Relaxed structures: EuBi2O4Br

One point defect at a time was put into EuBi2O4Br: Bi vacancy; Eu-on-Bi antisite. The perfect cell has 32 atoms. Its lattice was held, and the atoms relaxed.

A neutral Bi vacancy in EuBi2O4Br (P4/mmm), 32-atom cell, spin-polarized, relaxed in PBEsol:
{"group": "I4mm", "cell": {"a": 7.785, "c": 18.296}, "sites": [["Bi", "2a", 0, 0, 0.1097], ["Bi", "2a", 0, 0, 0.6135], ["Bi", "2a", 0, 0, 0.893], ["Bi", "4b", 0, 0.5, 0.1132], ["Bi", "4b", 0, 0.5, 0.3839], ["Br", "8c", 0.2489, 0.2489, 0.5066], ["Eu", "8c", 0.2483, 0.2483, 0.2519], ["O", "8d", 0, 0.2395, 0.8298], ["O", "8d", 0, 0.2479, 0.1716], ["O", "8d", 0, 0.2507, 0.6759], ["O", "8d", 0, 0.2813, 0.3148]]}

A neutral Eu-on-Bi antisite in EuBi2O4Br (P4/mmm), 32-atom cell, spin-polarized, relaxed in PBEsol:
{"group": "I4mm", "cell": {"a": 7.785, "c": 18.296}, "sites": [["Bi", "2a", 0, 0, 0.1124], ["Bi", "2a", 0, 0, 0.6151], ["Bi", "2a", 0, 0, 0.8886], ["Bi", "4b", 0, 0.5, 0.1133], ["Bi", "4b", 0, 0.5, 0.3864], ["Br", "8c", 0.242, 0.242, 0.4975], ["Eu", "2a", 0, 0, 0.388], ["Eu", "8c", 0.2489, 0.2489, 0.2516], ["O", "8d", 0, 0.2468, 0.8282], ["O", "8d", 0, 0.2486, 0.1719], ["O", "8d", 0, 0.2515, 0.674], ["O", "8d", 0, 0.2551, 0.326]]}
